Relaxed structures: MnCuZnAl

Shear strain was applied to MnCuZnAl between [100] and [001]. The strain is the decrease of the right angle between them, in hundredths of a radian. Only the atoms relaxed in the strained cells.

MnCuZnAl (P4mm), spin-polarized, relaxed in PBE (VASP):
{"group": "P4mm", "cell": {"a": 2.763, "c": 20.821}, "sites": [["Al", "1a", 0, 0, 0.4183], ["Al", "1a", 0, 0, 0.582], ["Al", "1a", 0, 0, 0.7503], ["Cu", "1b", 0.5, 0.5, 0.3356], ["Cu", "1b", 0.5, 0.5, 0.6661], ["Cu", "1b", 0.5, 0.5, 0.9991], ["Mn", "1b", 0.5, 0.5, 0.1669], ["Mn", "1b", 0.5, 0.5, 0.5005], ["Mn", "1b", 0.5, 0.5, 0.8312], ["Zn", "1a", 0, 0, 0.0818], ["Zn", "1a", 0, 0, 0.2517], ["Zn", "1a", 0, 0, 0.9165]]}

MnCuZnAl (P4mm), +1.12% shear strain between [100] and [001], spin-polarized, relaxed in PBE (VASP):
{"group": "Pm", "cell": {"a": 2.763, "b": 2.763, "c": 20.822, "beta": 90.64}, "sites": [["Al", "1a", 0.0005, 0, 0.2497], ["Al", "1a", 0.0023, 0, 0.5816], ["Al", "1a", 0.9985, 0, 0.418], ["Cu", "1b", 0.4994, 0.5, 0.0009], ["Cu", "1b", 0.4996, 0.5, 0.3339], ["Cu", "1b", 0.5015, 0.5, 0.6644], ["Mn", "1b", 0.4981, 0.5, 0.1689], ["Mn", "1b", 0.5005, 0.5, 0.4995], ["Mn", "1b", 0.5008, 0.5, 0.8331], ["Zn", "1a", 0.0011, 0, 0.9182], ["Zn", "1a", 0.9979, 0, 0.0835], ["Zn", "1a", 0.9999, 0, 0.7483]]}

MnCuZnAl (P4mm), +2.25% shear strain between [100] and [001], spin-polarized, relaxed in PBE (VASP):
{"group": "Pm", "cell": {"a": 2.763, "b": 2.763, "c": 20.823, "beta": 91.29}, "sites": [["Al", "1a", 0.001, 0, 0.2497], ["Al", "1a", 0.0047, 0, 0.5816], ["Al", "1a", 0.9969, 0, 0.418], ["Cu", "1b", 0.4988, 0.5, 0.001], ["Cu", "1b", 0.4991, 0.5, 0.3339], ["Cu", "1b", 0.5031, 0.5, 0.6644], ["Mn", "1b", 0.4961, 0.5, 0.1689], ["Mn", "1b", 0.501, 0.5, 0.4995], ["Mn", "1b", 0.5016, 0.5, 0.8331], ["Zn", "1a", 0.0022, 0, 0.9182], ["Zn", "1a", 0.9957, 0, 0.0835], ["Zn", "1a", 0.9999, 0, 0.7483]]}

MnCuZnAl (P4mm), +3.38% shear strain between [100] and [001], spin-polarized, relaxed in PBE (VASP):
{"group": "Pm", "cell": {"a": 2.763, "b": 2.763, "c": 20.824, "beta": 91.94}, "sites": [["Al", "1a", 0.0016, 0, 0.2497], ["Al", "1a", 0.0071, 0, 0.5816], ["Al", "1a", 0.9953, 0, 0.418], ["Cu", "1b", 0.4981, 0.5, 0.001], ["Cu", "1b", 0.4987, 0.5, 0.3339], ["Cu", "1b", 0.5046, 0.5, 0.6644], ["Mn", "1b", 0.4941, 0.5, 0.1689], ["Mn", "1b", 0.5014, 0.5, 0.4995], ["Mn", "1b", 0.5023, 0.5, 0.8331], ["Zn", "1a", 0.0034, 0, 0.9182], ["Zn", "1a", 0.9936, 0, 0.0835], ["Zn", "1a", 0.9999, 0, 0.7483]]}
